Relaxed structures: Mo3Sn

In Mo3Sn, one Sn atom in 8 was replaced by Ga or Bi. All runs used one cell of 32 atoms, in which the atoms and the lattice relaxed.

Mo3Sn (Pm-3n), relaxed in r2SCAN+SOC:
{"group": "Pm-3n", "cell": {"a": 5.093}, "sites": [["Mo", "6c", 0, 0.5, 0.25], ["Sn", "2a", 0, 0, 0]]}

Mo3Sn (Pm-3n), relaxed in HISS:
{"group": "Pm-3n", "cell": {"a": 5.048}, "sites": [["Mo", "6c", 0, 0.5, 0.25], ["Sn", "2a", 0, 0, 0]]}

Ga substituting for Sn in Mo3Sn (Pm-3n), 1 in 8, relaxed in r2SCAN:
{"group": "Im-3", "cell": {"a": 10.15}, "sites": [["Ga", "2a", 0, 0, 0], ["Mo", "24g", 0, 0.2447, 0.1231], ["Mo", "24g", 0, 0.2498, 0.3749], ["Sn", "6b", 0, 0, 0.5], ["Sn", "8c", 0.25, 0.25, 0.25]]}

Ga substituting for Sn in Mo3Sn (Pm-3n), 1 in 8, relaxed in PBEsol:
{"group": "Im-3", "cell": {"a": 10.091}, "sites": [["Ga", "2a", 0, 0, 0], ["Mo", "24g", 0, 0.2448, 0.1232], ["Mo", "24g", 0, 0.2498, 0.3749], ["Sn", "6b", 0, 0, 0.5], ["Sn", "8c", 0.25, 0.25, 0.25]]}

Ga substituting for Sn in Mo3Sn (Pm-3n), 1 in 8, relaxed in r2SCAN+SOC:
{"group": "Im-3", "cell": {"a": 10.15}, "sites": [["Ga", "2a", 0, 0, 0], ["Mo", "24g", 0, 0.2447, 0.1231], ["Mo", "24g", 0, 0.2498, 0.3749], ["Sn", "6b", 0, 0, 0.5], ["Sn", "8c", 0.25, 0.25, 0.25]]}

Ga substituting for Sn in Mo3Sn (Pm-3n), 1 in 8, relaxed in HSE06:
{"group": "Im-3", "cell": {"a": 10.096}, "sites": [["Ga", "2a", 0, 0, 0], ["Mo", "24g", 0, 0.2449, 0.1232], ["Mo", "24g", 0, 0.2498, 0.3749], ["Sn", "6b", 0, 0, 0.5], ["Sn", "8c", 0.25, 0.25, 0.25]]}

Ga substituting for Sn in Mo3Sn (Pm-3n), 1 in 8, relaxed in HISS:
{"group": "Im-3", "cell": {"a": 10.06}, "sites": [["Ga", "2a", 0, 0, 0], ["Mo", "24g", 0, 0.2449, 0.1233], ["Mo", "24g", 0, 0.2498, 0.3749], ["Sn", "6b", 0, 0, 0.5], ["Sn", "8c", 0.25, 0.25, 0.25]]}

Bi substituting for Sn in Mo3Sn (Pm-3n), 1 in 8, relaxed in r2SCAN:
{"group": "Im-3", "cell": {"a": 10.207}, "sites": [["Bi", "2a", 0, 0, 0], ["Mo", "24g", 0, 0.2504, 0.3752], ["Mo", "24g", 0, 0.2528, 0.1261], ["Sn", "6b", 0, 0, 0.5], ["Sn", "8c", 0.25, 0.25, 0.25]]}

Bi substituting for Sn in Mo3Sn (Pm-3n), 1 in 8, relaxed in PBEsol:
{"group": "Im-3", "cell": {"a": 10.146}, "sites": [["Bi", "2a", 0, 0, 0], ["Mo", "24g", 0, 0.2503, 0.3752], ["Mo", "24g", 0, 0.2528, 0.1261], ["Sn", "6b", 0, 0, 0.5], ["Sn", "8c", 0.25, 0.25, 0.25]]}

Bi substituting for Sn in Mo3Sn (Pm-3n), 1 in 8, relaxed in r2SCAN+SOC:
{"group": "Im-3", "cell": {"a": 10.206}, "sites": [["Bi", "2a", 0, 0, 0], ["Mo", "24g", 0, 0.2504, 0.3752], ["Mo", "24g", 0, 0.2527, 0.1261], ["Sn", "6b", 0, 0, 0.5], ["Sn", "8c", 0.25, 0.25, 0.25]]}

Bi substituting for Sn in Mo3Sn (Pm-3n), 1 in 8, relaxed in HSE06:
{"group": "Im-3", "cell": {"a": 10.152}, "sites": [["Bi", "2a", 0, 0, 0], ["Mo", "24g", 0, 0.2504, 0.3753], ["Mo", "24g", 0, 0.2525, 0.126], ["Sn", "6b", 0, 0, 0.5], ["Sn", "8c", 0.25, 0.25, 0.25]]}

Bi substituting for Sn in Mo3Sn (Pm-3n), 1 in 8, relaxed in HISS:
{"group": "Im-3", "cell": {"a": 10.115}, "sites": [["Bi", "2a", 0, 0, 0], ["Mo", "24g", 0, 0.2504, 0.3753], ["Mo", "24g", 0, 0.2525, 0.126], ["Sn", "6b", 0, 0, 0.5], ["Sn", "8c", 0.25, 0.25, 0.25]]}
